Relaxed structures: Ga3AlO6

In Ga3AlO6, one Al atom in 4 was replaced by Si, Ge or In. All runs used one cell of 40 atoms, in which the atoms and the lattice relaxed.

Si substituting for Al in Ga3AlO6 (R3), 1 in 4, relaxed in PBEsol (VASP):
{"group": "R3", "cell": {"a": 9.933, "c": 13.368}, "sites": [["Al", "9b", 0.1668, 0.3349, 0.4829], ["Ga", "3a", 0, 0, 0.3656], ["Ga", "3a", 0, 0, 0.6444], ["Ga", "3a", 0, 0, 0.8549], ["Ga", "9b", 0.1665, 0.3363, 0.9751], ["Ga", "9b", 0.1665, 0.8308, 0.1886], ["Ga", "9b", 0.1667, 0.3349, 0.6931], ["O", "9b", 0.0008, 0.144, 0.2443], ["O", "9b", 0.0108, 0.8487, 0.0884], ["O", "9b", 0.0185, 0.3426, 0.0814], ["O", "9b", 0.0194, 0.1835, 0.5795], ["O", "9b", 0.0206, 0.6829, 0.5816], ["O", "9b", 0.1565, 0.6758, 0.0828], ["O", "9b", 0.1588, 0.152, 0.7496], ["O", "9b", 0.1631, 0.4811, 0.58], ["Si", "3a", 0, 0, 0.1532]]}

Ge substituting for Al in Ga3AlO6 (R3), 1 in 4, relaxed in PBEsol (VASP):
{"group": "R3", "cell": {"a": 9.971, "c": 13.424}, "sites": [["Al", "9b", 0.1672, 0.8325, 0.4827], ["Ga", "3a", 0, 0, 0.3634], ["Ga", "3a", 0, 0, 0.6454], ["Ga", "3a", 0, 0, 0.8554], ["Ga", "9b", 0.0034, 0.4997, 0.3582], ["Ga", "9b", 0.1663, 0.8327, 0.9762], ["Ga", "9b", 0.1691, 0.8307, 0.1887], ["Ge", "3a", 0, 0, 0.148], ["O", "9b", 0.0016, 0.1508, 0.2483], ["O", "9b", 0.0142, 0.8365, 0.083], ["O", "9b", 0.0162, 0.3408, 0.0838], ["O", "9b", 0.0188, 0.6834, 0.58], ["O", "9b", 0.0204, 0.1831, 0.5806], ["O", "9b", 0.1579, 0.1503, 0.7499], ["O", "9b", 0.159, 0.6748, 0.0836], ["O", "9b", 0.1647, 0.4812, 0.5808]]}
